Relaxed structures from a DFT study of Al on C's site in Si2CN4 (Aea2)

They can include metastable forms and reference structures, such as a clean host or a free molecule. Learned potentials proposed many of the starting structures, and made any amorphous part.

A periodic cell (AlC11N48Si24, charge -1), relaxed in r2SCAN:
84
Lattice="10.9346 0 0 5.4673 -6.963 -7.2743 5.4673 6.963 -7.2743" pbc="T T T"
Al 10.92 -0.004 -14.269
C 16.4 -0.001 -14.337
N 19.391 -1.215 -11.932
C 13.68 0.042 -11.896
C 19.129 -0.037 -11.899
N 13.44 1.224 -11.912
N 13.922 -1.137 -11.823
N 18.867 1.136 -11.813
Si 7.641 -4.122 -9.684
Si 13.157 -4.139 -9.706
Si 10.419 -2.843 -9.729
Si 15.852 -2.803 -9.712
Si 11.45 2.843 -9.73
Si 16.95 2.8 -9.713
Si 8.711 4.141 -9.706
Si 14.228 4.127 -9.683
N 10.753 -1.193 -9.526
N 16.109 -1.164 -9.471
C 10.937 0 -9.548
C 16.404 -0.001 -9.494
N 11.119 1.193 -9.521
N 16.7 1.161 -9.461
N 8.913 -3.203 -8.959
N 12.954 3.209 -8.961
N 10.224 3.775 -8.95
N 11.644 -3.778 -8.948
N 17.101 -3.672 -8.94
N 14.358 -3.181 -8.944
N 7.509 3.184 -8.945
N 15.699 3.665 -8.943
Si 11.486 -4.144 -7.275
Si 8.742 -2.823 -7.288
Si 14.166 -2.754 -7.28
Si 7.703 2.754 -7.283
Si 13.126 2.824 -7.291
Si 10.382 4.141 -7.278
Si 5.888 -3.983 -7.237
N 13.454 -1.218 -7.152
N 8.411 1.216 -7.164
Si 15.98 3.977 -7.241
C 8.387 0.011 -7.126
C 13.479 -0.012 -7.127
N 13.467 1.19 -7.052
N 11.086 -5.769 -7.03
N 8.398 -1.191 -7.037
N 10.779 5.767 -7.04
N 16.052 -5.349 -6.829
N 5.821 5.345 -6.849
N 13.009 -3.818 -6.529
N 7.485 -3.713 -6.54
N 10.256 -3.188 -6.529
N 15.724 -2.761 -6.544
N 6.146 2.76 -6.543
N 11.614 3.188 -6.528
N 14.386 3.707 -6.541
N 8.86 3.813 -6.529
Si 13.132 -4.188 -4.858
Si 7.63 -4.095 -4.879
Si 10.399 -2.823 -4.851
Si 11.47 2.829 -4.85
Si 14.243 4.098 -4.883
Si 8.733 4.187 -4.86
Si 4.887 -2.732 -4.835
Si 6.048 2.728 -4.834
N 10.777 -1.193 -4.599
C 10.938 0.002 -4.624
N 11.098 1.197 -4.589
N 5.133 -1.155 -4.286
C 5.468 -0.001 -4.339
N 5.803 1.153 -4.28
N 11.618 -3.79 -4.113
N 6.135 -3.704 -4.116
N 3.401 -3.223 -4.101
N 8.877 -3.163 -4.103
N 7.532 3.222 -4.1
N 12.99 3.179 -4.102
N 4.799 3.701 -4.116
N 10.247 3.792 -4.114
N 2.879 -1.183 -2.218
C 2.673 0.003 -2.195
C 8.267 0.001 -2.188
N 8.059 1.186 -2.224
N 8.496 -1.184 -2.087
N 2.446 1.188 -2.108

A periodic cell (AlC11N48Si24, charge +1), relaxed in r2SCAN:
84
Lattice="10.9346 0 0 5.4673 -6.963 -7.2743 5.4673 6.963 -7.2743" pbc="T T T"
C 16.392 0.024 -14.306
N 13.671 -1.02 -12.54
N 19.321 -1.105 -11.953
C 13.633 0.118 -12.017
C 19.181 0.094 -11.919
N 19.044 1.293 -11.825
N 13.557 1.248 -11.659
Si 7.618 -4.119 -9.769
Si 13.11 -4.094 -9.722
Si 10.352 -2.822 -9.711
Si 15.86 -2.829 -9.688
Si 11.394 2.825 -9.686
Si 16.876 2.805 -9.727
Si 14.137 4.183 -9.679
Si 8.654 4.21 -9.639
N 10.666 -1.176 -9.478
C 10.818 0.021 -9.459
C 16.429 -0.03 -9.455
N 16.553 1.169 -9.475
N 16.311 -1.23 -9.38
N 10.964 1.219 -9.382
N 17.043 -3.895 -8.969
N 11.598 -3.754 -8.953
N 14.335 -3.157 -8.957
N 7.459 3.169 -8.966
N 12.92 3.175 -8.959
N 15.643 3.741 -8.97
N 10.2 3.868 -8.972
N 8.846 -3.236 -8.948
Si 6.04 -4.388 -7.275
Si 11.452 -4.104 -7.27
Si 8.704 -2.851 -7.277
Si 14.235 -2.858 -7.268
Si 7.634 2.752 -7.307
Si 13.069 2.777 -7.286
Si 15.81 4.063 -7.297
Si 10.371 4.173 -7.293
C 8.169 -0.042 -7.064
N 6.393 -6.03 -7.035
N 11.094 -5.746 -7.015
N 8.305 -1.234 -7.036
N 14.046 -1.193 -6.972
C 13.715 -0.031 -7.026
N 13.397 1.137 -7.025
N 8.049 1.159 -7.038
N 10.721 5.796 -6.988
Al 7.17 6.295 -7.034
N 5.676 5.426 -6.753
N 8.824 3.783 -6.586
N 14.289 3.758 -6.555
N 7.505 -3.802 -6.492
N 12.95 -3.725 -6.514
N 15.692 -3.424 -6.511
N 10.222 -3.152 -6.524
N 6.099 3.046 -6.539
N 11.552 3.179 -6.548
Si 4.914 -2.837 -4.884
Si 10.368 -2.746 -4.853
Si 11.383 2.896 -4.864
Si 8.666 4.222 -4.932
Si 14.158 4.209 -4.897
Si 7.634 -4.072 -4.803
Si 13.111 -4.066 -4.83
N 5.398 -1.213 -4.794
Si 5.95 2.815 -4.829
C 5.543 -0.021 -4.682
N 10.776 -1.12 -4.622
C 10.875 0.084 -4.608
N 5.708 1.169 -4.523
N 10.983 1.286 -4.53
N 6.103 -3.793 -4.08
N 11.572 -3.746 -4.109
N 8.838 -3.077 -4.098
N 3.357 -3.002 -4.072
N 7.45 3.334 -4.109
N 12.897 3.293 -4.132
N 4.699 3.753 -4.105
N 10.169 3.922 -4.134
N 2.644 1.164 -2.492
N 8.023 1.23 -2.296
C 8.176 0.037 -2.203
N 8.328 -1.155 -2.061
C 2.681 0.038 -2.124
N 2.679 -1.12 -1.619

A periodic cell (AlC11N48Si24, charge +1, atomic moments summing to 1.3 μB), relaxed in r2SCAN:
84
Lattice="10.9346 0 0 5.4673 -6.963 -7.2743 5.4673 6.963 -7.2743" pbc="T T T"
C 16.381 0.026 -14.304
N 13.608 -1.008 -12.568
N 19.333 -1.116 -11.978
C 13.608 0.134 -12.048
C 19.182 0.08 -11.929
N 19.038 1.279 -11.825
N 13.559 1.267 -11.693
Si 7.623 -4.117 -9.776
Si 13.118 -4.095 -9.722
Si 10.361 -2.835 -9.72
Si 15.85 -2.806 -9.698
Si 11.387 2.825 -9.687
Si 16.877 2.808 -9.73
Si 14.144 4.182 -9.653
Si 8.643 4.207 -9.632
N 10.665 -1.182 -9.497
C 10.814 0.016 -9.473
C 16.424 -0.021 -9.46
N 16.549 1.175 -9.489
N 16.302 -1.219 -9.375
N 10.958 1.215 -9.397
N 17.049 -3.852 -8.978
N 11.608 -3.755 -8.951
N 14.336 -3.149 -8.955
N 7.453 3.163 -8.963
N 12.912 3.172 -8.955
N 15.644 3.717 -8.951
N 10.193 3.871 -8.971
N 8.86 -3.253 -8.946
Si 6.077 -4.284 -7.285
Si 11.461 -4.107 -7.268
Si 14.237 -2.854 -7.265
Si 8.732 -2.839 -7.278
Si 7.639 2.726 -7.305
Si 13.047 2.763 -7.283
Si 15.829 3.957 -7.264
Si 10.351 4.179 -7.292
N 6.469 -5.927 -7.116
N 8.321 -1.229 -7.066
C 8.246 -0.032 -7.096
N 8.192 1.171 -7.072
N 11.092 -5.745 -7.018
N 14.035 -1.198 -6.962
C 13.688 -0.041 -7.025
N 13.351 1.119 -7.033
N 10.704 5.8 -6.979
Al 7.081 6.287 -7.039
N 5.595 5.37 -6.729
N 8.801 3.797 -6.589
N 7.523 -3.753 -6.471
N 12.963 -3.738 -6.514
N 15.706 -3.398 -6.512
N 10.242 -3.144 -6.517
N 6.098 2.915 -6.537
N 11.535 3.184 -6.55
N 14.289 3.7 -6.547
Si 4.907 -2.834 -4.872
Si 11.372 2.913 -4.864
Si 8.648 4.234 -4.94
Si 14.165 4.191 -4.904
Si 13.115 -4.075 -4.83
Si 7.644 -4.037 -4.792
Si 10.376 -2.732 -4.845
N 5.395 -1.222 -4.768
Si 5.958 2.772 -4.824
N 10.779 -1.102 -4.621
C 5.554 -0.035 -4.622
C 10.871 0.103 -4.601
N 10.97 1.305 -4.513
N 5.734 1.144 -4.421
N 6.103 -3.791 -4.081
N 11.58 -3.734 -4.109
N 8.848 -3.059 -4.077
N 3.353 -3.01 -4.066
N 7.45 3.332 -4.108
N 12.888 3.306 -4.131
N 4.702 3.725 -4.109
N 10.158 3.949 -4.142
N 2.625 1.158 -2.527
N 8.05 1.233 -2.28
C 8.19 0.038 -2.183
C 2.658 0.037 -2.144
N 8.337 -1.155 -2.034
N 2.639 -1.119 -1.633

A periodic cell (AlC11N48Si24, charge +3, atomic moments summing to 1.4 μB), relaxed in r2SCAN:
84
Lattice="10.9346 0 0 5.4673 -6.963 -7.2743 5.4673 6.963 -7.2743" pbc="T T T"
C 16.416 0.028 -14.285
N 13.681 -1.008 -12.548
N 19.355 -1.086 -12.021
C 13.639 0.134 -12.03
C 19.198 0.108 -11.94
N 19.062 1.305 -11.815
N 13.54 1.266 -11.69
Si 7.646 -4.11 -9.766
Si 13.11 -4.1 -9.708
Si 10.356 -2.787 -9.687
Si 15.868 -2.845 -9.68
Si 11.378 2.848 -9.685
Si 16.896 2.765 -9.738
Si 14.123 4.191 -9.687
Si 8.656 4.228 -9.637
N 10.685 -1.152 -9.446
C 16.459 -0.061 -9.428
C 10.82 0.047 -9.433
N 16.591 1.137 -9.447
N 10.951 1.247 -9.363
N 16.329 -1.26 -9.347
N 17.06 -3.928 -8.952
N 7.467 3.172 -8.967
N 12.904 3.196 -8.959
N 15.626 3.684 -8.993
N 10.199 3.899 -8.966
N 11.599 -3.739 -8.945
N 8.844 -3.205 -8.933
N 14.354 -3.195 -8.942
Si 15.694 3.963 -7.351
Si 6.061 -4.333 -7.266
Si 11.456 -4.105 -7.263
Si 14.237 -2.859 -7.267
Si 8.717 -2.822 -7.262
Si 7.694 2.763 -7.324
Si 13.027 2.752 -7.296
Si 10.39 4.191 -7.287
N 6.37 -6.072 -7.086
N 13.388 1.119 -7.057
N 11.114 -5.742 -7.009
N 8.311 -1.211 -6.997
N 14.062 -1.201 -6.968
C 8.098 -0.031 -7.019
C 13.716 -0.044 -7.039
N 7.864 1.155 -6.977
Al 7.213 6.125 -7.02
N 10.75 5.8 -6.949
N 5.962 4.875 -6.65
N 8.844 3.798 -6.579
N 7.516 -3.808 -6.484
N 12.959 -3.719 -6.506
N 15.708 -3.413 -6.501
N 10.229 -3.151 -6.51
N 11.54 3.161 -6.539
N 6.185 3.294 -6.502
N 14.258 3.719 -6.538
Si 4.914 -2.8 -4.863
Si 8.688 4.227 -4.915
Si 14.155 4.22 -4.878
Si 13.121 -4.059 -4.818
Si 7.638 -4.043 -4.784
Si 10.382 -2.737 -4.839
N 5.404 -1.178 -4.796
C 5.528 0.022 -4.774
Si 5.959 2.87 -4.782
Si 11.388 2.887 -4.85
N 5.668 1.225 -4.731
N 10.808 -1.123 -4.607
C 10.9 0.081 -4.584
N 11.006 1.281 -4.49
N 6.101 -3.769 -4.079
N 11.575 -3.755 -4.106
N 3.356 -2.975 -4.069
N 8.836 -3.048 -4.098
N 12.902 3.304 -4.119
N 7.463 3.353 -4.085
N 4.7 3.785 -4.081
N 10.18 3.918 -4.119
N 2.676 1.176 -2.454
N 7.955 1.204 -2.314
C 8.183 0.029 -2.179
C 2.689 0.051 -2.086
N 8.425 -1.146 -1.989
N 2.652 -1.111 -1.583

A periodic cell (AlC11N48Si24, atomic moments summing to 0.7 μB), relaxed in r2SCAN:
84
Lattice="10.9346 0 0 5.4673 -6.963 -7.2743 5.4673 6.963 -7.2743" pbc="T T T"
C 16.366 0.017 -14.301
Al 10.415 -0.246 -13.522
N 19.901 -0.928 -12.322
C 19.262 0.111 -12.019
N 13.924 -1.179 -11.826
C 13.68 0.001 -11.843
N 13.425 1.181 -11.782
N 18.784 1.172 -11.793
Si 13.149 -4.156 -9.696
Si 7.684 -4.098 -9.724
Si 15.886 -2.868 -9.698
Si 10.419 -2.82 -9.701
Si 16.927 2.787 -9.727
Si 11.43 2.851 -9.711
Si 14.199 4.125 -9.692
Si 8.689 4.164 -9.696
N 16.623 1.137 -9.558
N 16.315 -1.25 -9.461
N 10.769 -1.176 -9.496
C 16.457 -0.055 -9.529
C 10.899 0.024 -9.498
N 11.012 1.225 -9.469
N 7.497 3.157 -8.953
N 12.949 3.182 -8.966
N 15.686 3.665 -8.962
N 10.218 3.825 -8.956
N 11.634 -3.776 -8.941
N 17.094 -3.848 -8.945
N 8.899 -3.157 -8.946
N 14.365 -3.187 -8.947
Si 11.45 -4.132 -7.268
Si 8.696 -2.848 -7.263
Si 14.189 -2.794 -7.281
Si 7.702 2.74 -7.284
Si 13.131 2.819 -7.297
Si 15.98 3.999 -7.294
Si 10.379 4.159 -7.277
Si 5.914 -4.188 -7.242
N 13.642 -1.21 -7.062
C 8.263 -0.045 -7.067
C 13.586 -0.005 -7.081
N 8.294 1.159 -7.13
N 11.046 -5.749 -6.993
N 8.246 -1.248 -6.952
N 13.509 1.196 -7.045
N 5.823 5.419 -6.952
N 10.761 5.782 -6.99
N 5.15 -5.596 -6.801
N 14.392 3.739 -6.566
N 7.495 -3.861 -6.542
N 12.986 -3.807 -6.528
N 10.238 -3.145 -6.528
N 15.732 -3.001 -6.546
N 6.144 2.844 -6.536
N 11.623 3.203 -6.541
N 8.87 3.778 -6.525
Si 7.635 -4.155 -4.854
Si 13.082 -4.082 -4.851
Si 4.907 -2.786 -4.852
Si 10.357 -2.756 -4.854
Si 11.515 2.874 -4.861
Si 8.735 4.142 -4.851
Si 14.303 4.185 -4.93
Si 6.028 2.741 -4.827
N 10.673 -1.108 -4.606
C 11.013 0.051 -4.617
N 11.366 1.207 -4.579
N 5.172 -1.172 -4.466
C 5.437 -0.001 -4.438
N 5.692 1.17 -4.321
N 6.127 -3.751 -4.109
N 11.591 -3.718 -4.11
N 3.405 -3.217 -4.096
N 8.851 -3.16 -4.111
N 7.523 3.186 -4.094
N 12.991 3.432 -4.102
N 10.241 3.737 -4.103
N 4.813 3.773 -4.111
N 2.677 1.239 -2.38
C 2.74 0.034 -2.316
N 2.825 -1.168 -2.234
C 8.238 -0.013 -2.17
N 8.044 1.176 -2.19
N 8.433 -1.203 -2.081

A periodic cell (AlC11N48Si24, charge +2, atomic moments summing to 0.6 μB), relaxed in r2SCAN:
84
Lattice="10.9346 0 0 5.4673 -6.963 -7.2743 5.4673 6.963 -7.2743" pbc="T T T"
C 16.396 0.045 -14.3
N 13.686 -1.005 -12.548
N 19.342 -1.093 -12.026
C 13.638 0.13 -12.017
C 19.188 0.103 -11.944
N 19.049 1.299 -11.817
N 13.532 1.255 -11.654
Si 7.63 -4.123 -9.763
Si 13.114 -4.083 -9.71
Si 10.348 -2.794 -9.689
Si 15.877 -2.84 -9.677
Si 11.375 2.844 -9.696
Si 16.884 2.777 -9.747
Si 14.107 4.193 -9.702
Si 8.652 4.229 -9.647
N 10.652 -1.151 -9.452
N 16.365 -1.249 -9.373
C 10.796 0.047 -9.448
C 16.445 -0.046 -9.438
N 10.929 1.247 -9.387
N 16.529 1.16 -9.442
N 17.049 -3.927 -8.96
N 11.6 -3.733 -8.951
N 14.351 -3.166 -8.95
N 7.463 3.166 -8.98
N 12.903 3.184 -8.964
N 15.622 3.715 -9.003
N 10.196 3.898 -8.973
N 8.842 -3.224 -8.94
Si 15.695 3.968 -7.357
Si 6.059 -4.388 -7.269
Si 11.448 -4.085 -7.267
Si 14.249 -2.861 -7.265
Si 8.696 -2.843 -7.268
Si 13.026 2.745 -7.301
Si 7.701 2.762 -7.335
Si 10.388 4.201 -7.295
N 6.359 -6.088 -7.056
N 11.077 -5.724 -7.016
N 8.251 -1.226 -7.034
N 14.076 -1.194 -6.978
C 8.086 -0.039 -7.043
C 13.719 -0.042 -7.038
N 13.382 1.121 -7.044
N 7.898 1.158 -6.988
N 10.747 5.812 -6.973
Al 7.171 6.169 -7.011
N 8.846 3.796 -6.583
N 5.964 4.867 -6.643
N 7.519 -3.839 -6.489
N 12.955 -3.719 -6.519
N 15.711 -3.426 -6.512
N 10.223 -3.119 -6.524
N 11.54 3.174 -6.548
N 6.188 3.285 -6.508
N 14.258 3.723 -6.546
Si 4.91 -2.812 -4.89
Si 10.373 -2.732 -4.851
Si 11.384 2.895 -4.86
Si 8.691 4.235 -4.922
Si 14.148 4.213 -4.883
Si 7.63 -4.059 -4.798
Si 13.116 -4.059 -4.838
N 5.387 -1.177 -4.807
C 5.526 0.019 -4.775
Si 5.961 2.869 -4.784
N 5.68 1.222 -4.722
N 10.787 -1.115 -4.588
C 10.885 0.088 -4.588
N 10.991 1.29 -4.516
N 6.099 -3.762 -4.085
N 11.572 -3.751 -4.117
N 8.831 -3.059 -4.11
N 3.353 -2.982 -4.078
N 12.898 3.297 -4.123
N 7.463 3.361 -4.093
N 4.696 3.782 -4.089
N 10.182 3.927 -4.123
N 2.665 1.162 -2.484
N 7.987 1.225 -2.315
C 8.171 0.04 -2.198
C 2.672 0.042 -2.102
N 8.363 -1.147 -2.027
N 2.64 -1.12 -1.598

A periodic cell (AlC11N48Si24, charge +2, atomic moments summing to 0.7 μB), relaxed in r2SCAN:
84
Lattice="10.9346 0 0 5.4673 -6.963 -7.2743 5.4673 6.963 -7.2743" pbc="T T T"
C 16.155 0.133 -14.341
N 13.613 -1.143 -12.323
C 13.566 0.026 -11.893
C 19.152 0.117 -11.883
N 19.004 1.312 -11.92
N 19.306 -1.078 -11.791
N 13.511 1.178 -11.612
Si 7.633 -4.178 -9.791
Si 13.108 -4.094 -9.689
Si 10.334 -2.796 -9.691
Si 15.88 -2.84 -9.68
Si 11.455 2.823 -9.657
Si 16.869 2.819 -9.72
Si 8.686 4.125 -9.69
Si 14.187 4.217 -9.696
C 16.421 -0.029 -9.469
N 16.445 1.183 -9.483
N 10.607 -1.154 -9.39
N 16.396 -1.243 -9.411
C 10.836 0.031 -9.381
N 11.057 1.219 -9.312
N 17.035 -4.001 -8.975
N 11.589 -3.727 -8.952
N 14.334 -3.099 -8.964
N 7.491 3.09 -8.98
N 12.984 3.219 -8.953
N 10.233 3.864 -8.969
N 15.726 3.891 -8.962
N 8.826 -3.275 -8.948
Si 5.988 -4.476 -7.287
Si 11.455 -4.038 -7.276
Si 8.631 -2.911 -7.273
Si 14.239 -2.762 -7.276
Si 7.581 2.712 -7.303
Si 13.18 2.935 -7.27
Si 10.342 4.252 -7.313
Si 15.944 4.375 -7.302
N 6.422 -6.692 -7.138
N 5.965 5.909 -7.107
N 10.097 5.995 -7.068
N 11.161 -5.741 -7.016
N 8.152 -1.298 -7.011
N 14.084 -1.077 -6.999
C 8.069 -0.094 -7.012
C 13.798 0.106 -6.992
N 7.98 1.119 -6.953
Al 7.867 5.866 -7.046
N 13.525 1.292 -6.934
N 11.617 3.401 -6.553
N 8.75 3.873 -6.612
N 14.375 4.009 -6.562
N 7.495 -4.017 -6.512
N 12.939 -3.631 -6.527
N 15.7 -3.427 -6.53
N 10.174 -3.172 -6.53
N 6.11 3.224 -6.543
Si 13.104 -4.038 -4.86
Si 4.947 -2.856 -4.885
Si 10.359 -2.745 -4.864
Si 5.925 2.825 -4.868
Si 11.426 2.922 -4.903
Si 8.658 4.137 -4.858
Si 14.184 4.273 -4.862
Si 7.643 -4.145 -4.789
N 5.411 -1.229 -4.788
N 11.03 1.292 -4.75
N 10.713 -1.102 -4.666
C 5.498 -0.023 -4.734
C 10.872 0.094 -4.73
N 5.592 1.181 -4.637
N 6.118 -3.826 -4.072
N 11.581 -3.72 -4.111
N 8.847 -3.127 -4.106
N 3.39 -3.048 -4.102
N 7.454 3.211 -4.1
N 12.934 3.276 -4.148
N 4.735 3.817 -4.098
N 10.185 3.866 -4.124
N 2.611 1.099 -2.513
C 2.662 -0.05 -2.221
C 8.184 0.065 -2.169
N 8.324 -1.132 -2.134
N 8.04 1.262 -2.13
N 2.713 -1.228 -1.791

A periodic cell (AlC11N48Si24, charge +1, atomic moments summing to 1.3 μB), relaxed in r2SCAN:
84
Lattice="10.9346 0 0 5.4673 -6.963 -7.2743 5.4673 6.963 -7.2743" pbc="T T T"
C 16.325 0.041 -14.281
Al 10.334 -0.294 -13.545
N 19.879 -0.932 -12.368
C 19.253 0.118 -12.041
N 13.723 -1.204 -11.82
C 13.632 0.001 -11.836
N 13.514 1.202 -11.789
N 18.796 1.184 -11.818
Si 13.107 -4.198 -9.684
Si 7.675 -4.076 -9.724
Si 15.844 -2.868 -9.681
Si 10.406 -2.801 -9.695
Si 16.934 2.749 -9.741
Si 11.401 2.852 -9.698
Si 14.183 4.109 -9.682
Si 8.674 4.187 -9.695
N 16.738 1.084 -9.6
N 10.784 -1.169 -9.491
C 16.45 -0.08 -9.497
C 10.892 0.033 -9.473
N 16.193 -1.249 -9.351
N 10.986 1.234 -9.424
N 7.477 3.186 -8.951
N 12.915 3.198 -8.958
N 15.643 3.544 -8.964
N 10.197 3.845 -8.951
N 11.6 -3.783 -8.939
N 17.081 -3.838 -8.941
N 14.336 -3.247 -8.941
N 8.88 -3.125 -8.946
Si 11.412 -4.12 -7.262
Si 8.698 -2.807 -7.262
Si 14.164 -2.828 -7.288
Si 7.7 2.772 -7.287
Si 13.07 2.794 -7.296
Si 15.908 3.883 -7.321
Si 10.356 4.187 -7.27
Si 5.966 -4.154 -7.248
N 5.698 5.409 -7.176
C 8.228 -0.017 -7.057
C 13.586 -0.028 -7.08
N 8.243 1.187 -7.105
N 13.409 1.163 -7.071
N 10.983 -5.724 -6.967
N 8.22 -1.219 -6.955
N 13.75 -1.221 -7.032
N 10.743 5.804 -6.97
N 5.325 -5.637 -6.724
N 14.36 3.684 -6.558
N 7.506 -3.832 -6.536
N 12.956 -3.81 -6.528
N 10.231 -3.102 -6.521
N 15.687 -3.138 -6.529
N 6.149 2.917 -6.511
N 11.586 3.219 -6.529
N 8.844 3.811 -6.516
Si 13.057 -4.059 -4.85
Si 14.276 4.164 -4.929
Si 7.643 -4.146 -4.843
Si 4.902 -2.824 -4.844
Si 10.345 -2.726 -4.844
Si 5.998 2.734 -4.807
Si 11.473 2.903 -4.848
Si 8.689 4.144 -4.834
N 5.255 -1.208 -4.574
N 10.699 -1.093 -4.583
C 10.987 0.08 -4.587
C 5.413 -0.019 -4.513
N 11.291 1.25 -4.534
N 5.561 1.171 -4.381
N 6.117 -3.788 -4.103
N 11.568 -3.719 -4.109
N 3.389 -3.205 -4.094
N 8.829 -3.118 -4.105
N 7.509 3.125 -4.087
N 12.961 3.453 -4.096
N 4.802 3.802 -4.115
N 10.212 3.796 -4.094
N 2.664 1.265 -2.374
N 2.828 -1.141 -2.254
C 2.737 0.06 -2.326
C 8.241 -0.047 -2.11
N 7.945 1.12 -2.148
N 8.557 -1.211 -1.98

A periodic cell (AlC11N48Si24, charge +1), relaxed in r2SCAN:
84
Lattice="10.9346 0 0 5.4673 -6.963 -7.2743 5.4673 6.963 -7.2743" pbc="T T T"
C 16.337 0.032 -14.279
Al 10.435 -0.274 -13.373
N 19.913 -0.921 -12.265
C 19.253 0.126 -12.008
N 13.775 -1.217 -11.82
C 13.648 -0.017 -11.833
N 13.486 1.179 -11.773
N 18.775 1.19 -11.822
Si 13.105 -4.184 -9.688
Si 7.67 -4.088 -9.733
Si 15.85 -2.868 -9.688
Si 10.395 -2.81 -9.684
Si 11.415 2.838 -9.688
Si 16.921 2.778 -9.729
Si 14.175 4.126 -9.698
Si 8.686 4.183 -9.699
N 16.657 1.123 -9.55
N 10.775 -1.177 -9.485
C 16.427 -0.059 -9.493
C 10.89 0.024 -9.455
N 16.217 -1.244 -9.388
N 10.989 1.224 -9.398
N 17.074 -3.857 -8.956
N 7.487 3.18 -8.958
N 12.936 3.182 -8.96
N 15.667 3.656 -8.973
N 10.211 3.842 -8.955
N 11.596 -3.784 -8.937
N 14.333 -3.229 -8.945
N 8.867 -3.134 -8.946
Si 5.943 -4.248 -7.275
Si 11.407 -4.122 -7.262
Si 8.666 -2.838 -7.261
Si 14.169 -2.826 -7.287
Si 7.697 2.779 -7.295
Si 13.107 2.815 -7.292
Si 15.913 4.032 -7.332
Si 10.373 4.176 -7.273
C 13.652 -0.004 -7.058
N 8.124 1.164 -7.075
N 11.003 -5.732 -6.965
N 13.819 -1.199 -7.021
C 8.156 -0.041 -7.041
N 13.488 1.19 -7.036
N 5.839 5.438 -6.959
N 10.745 5.796 -6.967
N 8.183 -1.244 -6.95
N 5.168 -5.684 -6.85
N 14.365 3.771 -6.568
N 7.486 -3.888 -6.544
N 12.943 -3.78 -6.525
N 15.697 -3.173 -6.528
N 10.208 -3.118 -6.526
N 6.141 3.007 -6.521
N 11.604 3.206 -6.538
N 8.864 3.78 -6.52
Si 13.054 -4.055 -4.851
Si 10.337 -2.737 -4.851
Si 11.481 2.889 -4.857
Si 14.274 4.186 -4.918
Si 7.638 -4.17 -4.848
Si 4.913 -2.849 -4.846
Si 5.99 2.764 -4.816
Si 8.702 4.127 -4.841
N 5.279 -1.225 -4.614
N 10.677 -1.101 -4.601
C 5.433 -0.033 -4.603
C 10.978 0.069 -4.603
N 11.293 1.235 -4.553
N 5.582 1.161 -4.532
N 6.117 -3.813 -4.097
N 11.566 -3.715 -4.106
N 3.395 -3.206 -4.099
N 8.826 -3.139 -4.115
N 7.499 3.137 -4.094
N 12.964 3.44 -4.105
N 4.788 3.784 -4.098
N 10.219 3.776 -4.098
N 2.671 1.256 -2.389
N 2.835 -1.149 -2.251
C 2.742 0.052 -2.33
N 7.918 1.134 -2.178
C 8.202 -0.034 -2.136
N 8.481 -1.206 -2.025

A periodic cell (AlC11N48Si24, charge -1), relaxed in r2SCAN:
84
Lattice="10.9346 0 0 5.4673 -6.963 -7.2743 5.4673 6.963 -7.2743" pbc="T T T"
C 16.435 0.008 -14.324
Al 20.844 0.191 -13.553
N 19.341 1.059 -12.286
N 13.863 -1.18 -11.861
C 13.699 0.016 -11.883
N 13.537 1.208 -11.825
C 19.16 -0.05 -11.696
N 19.204 -1.185 -11.347
Si 7.736 -4.078 -9.759
Si 11.468 2.833 -9.762
Si 13.186 -4.152 -9.713
Si 10.451 -2.805 -9.719
Si 15.942 -2.832 -9.705
N 10.924 1.227 -9.665
Si 16.955 2.84 -9.669
Si 14.205 4.115 -9.7
Si 8.761 4.175 -9.733
C 10.923 0.021 -9.569
N 16.232 -1.169 -9.464
N 10.902 -1.18 -9.448
C 16.401 0.022 -9.432
N 16.567 1.22 -9.348
N 11.673 -3.779 -8.963
N 17.169 -3.77 -8.964
N 14.417 -3.203 -8.969
N 12.993 3.093 -8.985
N 7.549 3.207 -8.964
N 10.279 3.821 -8.976
N 8.948 -3.133 -8.949
N 15.735 3.855 -8.917
N 12.864 0.877 -7.357
Si 6.035 -4.27 -7.28
Si 11.508 -4.136 -7.295
Si 14.286 -2.859 -7.29
Si 8.781 -2.79 -7.275
Si 13.046 2.565 -7.329
Si 7.686 2.876 -7.28
Si 10.439 4.149 -7.292
C 13.407 -0.183 -7.173
Si 15.678 3.999 -7.169
N 5.641 -5.824 -7.01
N 11.101 -5.756 -7.012
N 8.448 -1.146 -6.987
C 8.242 0.043 -7.038
N 8.037 1.234 -7.032
N 10.843 5.773 -7.016
N 13.913 -1.252 -6.948
N 13.04 -3.822 -6.56
N 15.797 -3.142 -6.556
N 7.58 -3.772 -6.548
N 10.318 -3.149 -6.529
N 14.389 3.079 -6.478
N 11.617 3.155 -6.547
N 6.2 3.285 -6.524
N 8.92 3.824 -6.54
N 15.135 5.379 -6.263
Si 14.325 4.203 -5.037
Si 13.233 -4.215 -4.904
Si 7.722 -4.129 -4.885
Si 4.982 -2.794 -4.895
Si 6.047 2.848 -4.861
Si 11.535 2.832 -4.854
Si 8.782 4.16 -4.855
Si 10.491 -2.842 -4.844
N 5.749 1.194 -4.677
N 5.231 -1.157 -4.562
C 5.488 0.02 -4.649
C 11.041 -0.022 -4.587
N 11.164 1.179 -4.585
N 10.923 -1.229 -4.534
N 13.036 3.259 -4.153
N 11.7 -3.898 -4.116
N 6.226 -3.704 -4.13
N 3.48 -3.245 -4.117
N 8.969 -3.199 -4.101
N 7.572 3.179 -4.11
N 4.817 3.758 -4.089
N 10.295 3.79 -4.114
C 2.805 0.046 -2.285
N 2.718 1.247 -2.288
N 2.908 -1.162 -2.247
N 8.248 -1.236 -2.229
C 8.156 -0.033 -2.232
N 8.043 1.168 -2.165
